Computed properties of Li4AlTaO6 (Amm2)

The starting structure is that of Li2TeO3 (C2/c), with Te replaced by equal parts of Al and Ta in one ordered arrangement.

How was it computed?
The geometry is from PBEsol (VASP, 520 eV cutoff) under symmetry constraints. Single-point runs followed with the hybrid HSE06@PBE (GPAW). Values from the machine-learned potential SevenNet-0 follow a separate relaxation.

Where are the atoms?
The crystal is orthorhombic (Amm2). Its primitive cell in fractional coordinates:
a, b, c = 3.965, 6.017, 6.017 Å; α, β, γ = 118.24°, 90°, 90°
Li 0.75 0.0817 0.6759
Li 0.25 0.3328 0.9899
Li 0.25 0.9899 0.3328
Li 0.75 0.6759 0.0817
O 0.75 0.603 0.603
O 0.75 0.3329 0.0243
O 0.25 0.6756 0.9765
O 0.75 0.0243 0.3329
O 0.25 0.9765 0.6756
O 0.25 0.3485 0.3485
Al 0.75 0.2917 0.2917
Ta 0.25 0.6672 0.6672

Ta has 5 O at 1.84 to 2.02 Å; Al has 5 O at 1.74 to 2.01 Å.

What does the calculation predict?
Property | Method and value
Band gap (eV) | PBEsol gives 3.12, HSE06@PBE gives 5.11
Formation energy (eV/atom) | PBEsol gives −2.536, SevenNet-0 gives −2.521
Volume per atom (Å³) | PBEsol gives 10.54, SevenNet-0 gives 10.92
Mean static permittivity | PBEsol gives 11.4
Bulk modulus (GPa) | PBEsol gives 87, SevenNet-0 gives 82
Harmonic-mean electron mass (m_e) | PBEsol gives 1.380
Harmonic-mean hole mass (m_e) | PBEsol gives 1.97
Mean electronic permittivity | PBEsol gives 3.35

In PBEsol the gap is indirect; the valence edge is mainly O p; the conduction edge is mainly Ta d.

What is known of its stability?
At 0 K, PBEsol finds no imaginary vibration at the zone centre.

Computing times, on virtual CPUs of a shared server
Method | k-points | One run
PBEsol (VASP) | 7×5×5 | not given
HSE06@PBE (GPAW) | 4×3×3 | 3.5 min on 2 CPUs
SevenNet-0 | n/a | under 1 s on 1 CPU
One run is the wall time to compute the 12-atom cell from scratch, at fixed geometry with those k-points, plus any analysis of its bands, orbitals and charges, which differs between methods.